Relaxed structures: HfVO4

The crystal structure of HfVO4 was changed from P21/c to Imm2 or Pmn21. The composition was held, and the atoms and the lattice relaxed within each structure's symmetry.

HfVO4 (P21/c), spin-polarized, relaxed in PBEsol (GPAW):
{"group": "P2_1/c", "cell": {"a": 5.544, "b": 4.717, "c": 5.564, "beta": 113.41}, "sites": [["Hf", "2a", 0, 0, 0], ["O", "4e", 0.1635, 0.6779, 0.8677], ["O", "4e", 0.367, 0.2058, 0.1695], ["V", "2d", 0.5, 0, 0.5]]}

HfVO4 (I-4m2), spin-polarized, unstable to distortion according to a learned potential, relaxed in PBEsol (GPAW):
{"group": "I-4m2", "cell": {"a": 3.86, "c": 9.968}, "sites": [["Hf", "2c", 0, 0.5, 0.25], ["O", "4e", 0, 0, 0.1941], ["O", "4f", 0, 0.5, 0.0325], ["V", "2a", 0, 0, 0]]}

HfVO4 (Pmn21), spin-polarized, relaxed in PBEsol (GPAW) (doubtful):
{"group": "Pmn2_1", "cell": {"a": 3.899, "b": 3.873, "c": 9.952}, "sites": [["Hf", "2a", 0, 0.2401, 0.2461], ["O", "2a", 0, 0.2452, 0.4687], ["O", "2a", 0, 0.266, 0.0352], ["O", "2a", 0, 0.741, 0.3055], ["O", "2a", 0, 0.756, 0.6933], ["V", "2a", 0, 0.692, 0.5012]]}
